Li3Fe4NiO8 (C2/m)

The starting structure is Materials Project mp-756803.

VASP relaxed the atoms and the lattice in PBE+U, with PBE PAW potentials (Li_sv, O, Fe_pv, Ni_pv), a 520 eV cutoff, Gaussian smearing of 0.05 eV, U = 5.3 eV on Fe d, U = 6.2 eV on Ni d and 5×5×5 k-points along the computed cell's own vectors. r2SCAN was run once at that geometry, with no U, from the same starting spins. The spins are collinear and spin–orbit coupling is left out, so no moment has an orbital part. An atom's moment is the part within a sphere round it, so the atoms' moments needn't add up to the cell's. In a test, such moments on V to Ni lay typically 0.2 to 0.4 μB from measured ordered moments. In a test, a search of spin orders like the one below ended with antiparallel spins for three in four known antiferromagnets, and with parallel ones for seven in eight ferromagnets.

Computing times, on virtual CPUs of a shared Intel Xeon server
Method | k-points | Work | Runs | Total CPU time
PBE+U (VASP) | 5×5×5 | 1 cell of 16 atoms, relaxed | 15 | 12 h
r2SCAN (VASP) | 5×5×5 | 1 cell of 16 atoms, fixed geometry | 1 | 90 min
A total includes any relaxation, mostly from another method's geometry, and further runs for band edges, spin states, other properties or references, whose cells and meshes can differ.

The PBE+U formation energy is against the pure elements, each relaxed by the same method but with no U on Fe or Ni. It includes the fitted corrections of Wang et al. (2021) that the Materials Project uses: −0.687 eV for each O, −2.256 eV for each Fe and −2.541 eV for each Ni. In a test on known compounds, such values lay typically 0.05 eV per atom from measured enthalpies, and over 0.18 in one case of ten. It doesn't show whether the crystal is stable against other compounds.

The crystal is monoclinic, C2/m (No. 12), with a = 10.423 Å, b = 5.924 Å, c = 5.945 Å, β = 124.6°. These and the sites are of the conventional cell, and the computed one has 16 atoms.

Element | Site | Position | Spin moment in PBE+U (μB) | Spin moment in r2SCAN (μB)
Li | 4e | 1/4, 1/4, 0 | 0.00 | 0.00
Li | 2c | 0, 0, 1/2 | 0.00 | 0.00
O | 4i | 0.2554, 0, 0.7368 | 0.17 | 0.18
O | 8j | 0.0089, 0.2556, 0.2642 | −0.01 | 0.00
O | 4i | 0.2582, 0, 0.2655 | 0.11 | 0.15
Fe | 2d | 0, 1/2, 1/2 | −4.24 | −4.02
Fe | 2a | 0, 0, 0 | 3.69 | 3.70
Fe | 4f | 1/4, 1/4, 1/2 | 4.27 | 4.04
Ni | 2b | 0, 1/2, 0 | −1.76 | −1.62

Property | Method and value
Net spin moment of the 16-atom cell | PBE+U gives 7.00 μB, r2SCAN gives 7.00 μB
Formation energy | PBE+U gives −1.807 eV/atom
Volume | PBE+U gives 9.45 Å³ per atom

In PBE+U the state given has antiparallel spins that don't cancel, and a gap at the computed k-points. Its spins started with sizes of 5 μB on Fe and 1 μB on Ni. The crystal was first relaxed from a start with parallel spins, and two other patterns of signs were then tried at that geometry. The lower lay 41 meV per atom of Fe or Ni below the first state, so it was relaxed in its turn and is the one given. The first had parallel spins, with a net moment of 21.00 μB for this cell. An order that wasn't tried may lie lower. The relaxation kept the symmetry of the atoms and their starting spins. Any distortions of under 0.02 Å were then averaged out.